Crystal record: Pt2Cu4Al9 (P-3m1)

This crystal was derived from Ni2Cu4Al9 (P-3m1; itself made from Cu2Al3 by substitution) by replacing Ni by Pt.

How was it computed?
VASP relaxed the cell in r2SCAN, with PBE PAW potentials (Al, Cu, Pt), a 500 eV cutoff, Gaussian smearing of 0.1 eV. That geometry also served for the hybrid HSE06 (VASP). A copy was also relaxed with PBEsol (VASP) and the machine-learned potential SevenNet-0.

Computing times, on virtual CPUs of a shared Intel Xeon server
Method | k-points | One run
r2SCAN (VASP) | 9×9×2 | not given
r2SCAN (GPAW) | 9×9×2 | 3.3 min on 8 CPUs
PBEsol (VASP) | 9×9×2 | not given
MS-PBEl (VASP) | 9×9×2 | not given
LAK (VASP) | 9×9×2 | not given
HSE06 (VASP) | 8×8×2 | not given
SevenNet-0 | n/a | under 1 s on 1 CPU
One run is the wall time to compute the 15-atom cell from scratch, at fixed geometry with those k-points, plus any analysis of its bands, orbitals and charges, which differs between methods. HSE06 (VASP) takes its exact exchange from every second k-point along each axis.

HSE06 tends to make a metal's bands too wide and its moments too large, so a GGA is often nearer to measurement. The density of states is a broadened average over interpolated bands, and can be 20% or more from the value at the Fermi level itself.

What does the calculation predict?
Method | Formation energy (eV/atom) | Volume per atom (Å³) | Bulk modulus (GPa) | Density of states within 0.4 eV of E_F (states/eV per atom)
r2SCAN | −0.511 | 15.13 | n/a | 0.23
HSE06 | n/a | n/a | n/a | 0.19
PBEsol | −0.464 | 15.11 | n/a | 0.24
SevenNet-0 | −0.488 | 15.42 | 118 | n/a

It has no band gap in r2SCAN. It has none in HSE06 either. The force field EAM disagrees on the bulk modulus, giving 87 GPa.

What is known of its stability?
At 0 K, SevenNet-0 finds no imaginary vibration in a supercell of 60 atoms.

Where are the atoms?
{"space_group": "P-3m1 (No. 164)", "abc_angstrom": [4.181, 4.181, 14.997], "angles": [90, 90, 120], "sites": [["Al", "2c", 0, 0, 0.3392], ["Al", "2d", 0.6667, 0.3333, 0.2117], ["Al", "2d", 0.3333, 0.6667, 0.1171], ["Al", "1a", 0, 0, 0], ["Al", "2d", 0.3333, 0.6667, 0.4502], ["Pt", "2d", 0.6667, 0.3333, 0.3819], ["Cu", "2d", 0.6667, 0.3333, 0.0491], ["Cu", "2d", 0.3333, 0.6667, 0.2775]]}